Relaxed structures: MoN

One point defect at a time was put into MoN: Mo vacancy; N interstitial; O interstitial. The perfect cell has 36 atoms. Its lattice was held, and the atoms relaxed.

A neutral N interstitial in MoN (P3m1), 36-atom cell, relaxed in PBEsol (VASP):
{"group": "R3m", "cell": {"a": 8.538, "c": 16.964}, "sites": [["Mo", "9b", 0.2144, 0.4288, 0.1083], ["Mo", "9b", 0.2151, 0.4301, 0.2896], ["Mo", "9b", 0.2197, 0.1098, 0.9484], ["Mo", "9b", 0.2204, 0.4408, 0.9453], ["Mo", "9b", 0.221, 0.4421, 0.7815], ["Mo", "9b", 0.2212, 0.4425, 0.4504], ["N", "3a", 0, 0, 0.0311], ["N", "3a", 0, 0, 0.1959], ["N", "3a", 0, 0, 0.3537], ["N", "3a", 0, 0, 0.4937], ["N", "3a", 0, 0, 0.5704], ["N", "3a", 0, 0, 0.7108], ["N", "3a", 0, 0, 0.8685], ["N", "18c", 0.0032, 0.3359, 0.1978], ["N", "18c", 0.0072, 0.338, 0.6976]]}

A neutral O interstitial in MoN (P3m1), 36-atom cell, relaxed in PBEsol (VASP):
37
Lattice="4.2689 -2.4646 5.6546 0 -4.9293 -5.6546 4.2689 2.4646 -5.6546" pbc="T T T"
Mo 4.262 -2.501 -8.47
N 4.245 -4.155 -7.074
N 5.672 -1.667 -7.066
N 4.255 0.792 -7.09
N 1.538 -4.129 -7.037
N 2.843 -1.657 -7.044
Mo 4.253 -2.499 -5.662
Mo 5.658 -0.024 -5.668
Mo 0.126 -4.928 -5.613
Mo 1.441 -2.473 -5.632
N 2.852 -1.65 -4.269
N 5.653 -1.696 -4.283
N 4.221 0.812 -4.315
N 1.416 -4.099 -4.198
N 4.234 -4.107 -4.22
N 7.105 -4.125 -4.184
Mo 5.539 -0.093 -2.959
Mo 2.852 -4.859 -2.834
Mo 5.692 -4.945 -2.797
Mo 1.4 -2.487 -2.81
Mo 4.249 -2.496 -2.827
Mo 7.084 -2.485 -2.814
Mo 2.863 -0.015 -2.825
N 3.368 -6.246 -1.395
N 4.291 -4.061 -1.396
N 2.817 -1.667 -1.397
N 5.57 -1.742 -1.396
O 6.663 0.193 -1.404
Mo 4.236 -2.502 0.023
Mo 7.072 -2.491 -0.009
Mo 2.852 -0.02 0.024
Mo 2.874 -4.868 0.052
Mo 5.552 -0.107 0.151
N 4.285 -4.14 1.453
N 2.818 -1.676 1.458
N 5.711 -1.7 1.457
Mo 4.371 -2.484 2.81
